Relaxed structures: HfZr2N3

Films of HfZr2N3 with (10-10) faces were cut to different thicknesses. Each has the bulk's composition, and bare surfaces. Indices refer to the conventional cell of the ordered crystal (P-3m1). On the cubic axes of the simpler crystal in which Zr and Hf aren't told apart, (10-10) is of the type {211}. The in-plane lattice was held at the bulk's, and all atoms relaxed.

The (10-10) surface of HfZr2N3 (P-3m1), 5.6 Å film, relaxed in PBEsol:
12
Lattice="3.205 0 0 0 7.8683 0 0 0 17.6261" pbc="T T F"
N 0 1.187 6.697
Zr 0 5.325 6.706
Hf 1.603 0.156 7.38
N 1.603 4.072 7.448
Zr 0 2.665 8.142
N 0 6.553 8.379
N 1.603 1.315 9.247
Zr 1.603 5.203 9.484
N 0 3.796 10.178
Hf 0 7.712 10.246
Zr 1.603 2.543 10.92
N 1.603 6.681 10.929

The (10-10) surface of HfZr2N3 (P-3m1), 8.3 Å film, relaxed in PBEsol:
18
Lattice="3.205 0 0 0 7.8683 0 0 0 20.4017" pbc="T T F"
N 0 1.202 6.745
Zr 0 5.24 6.687
Hf 1.603 0.124 7.339
N 1.603 4.015 7.411
Zr 0 2.651 8.247
N 0 6.562 8.378
N 1.603 1.24 9.234
Zr 1.603 5.252 9.331
Hf 0 0 10.201
N 0 3.934 10.201
Zr 1.603 2.616 11.071
N 1.603 6.628 11.167
N 0 1.307 12.023
Zr 0 5.217 12.154
N 1.603 3.853 12.99
Hf 1.603 7.744 13.062
Zr 0 2.628 13.715
N 0 6.666 13.657
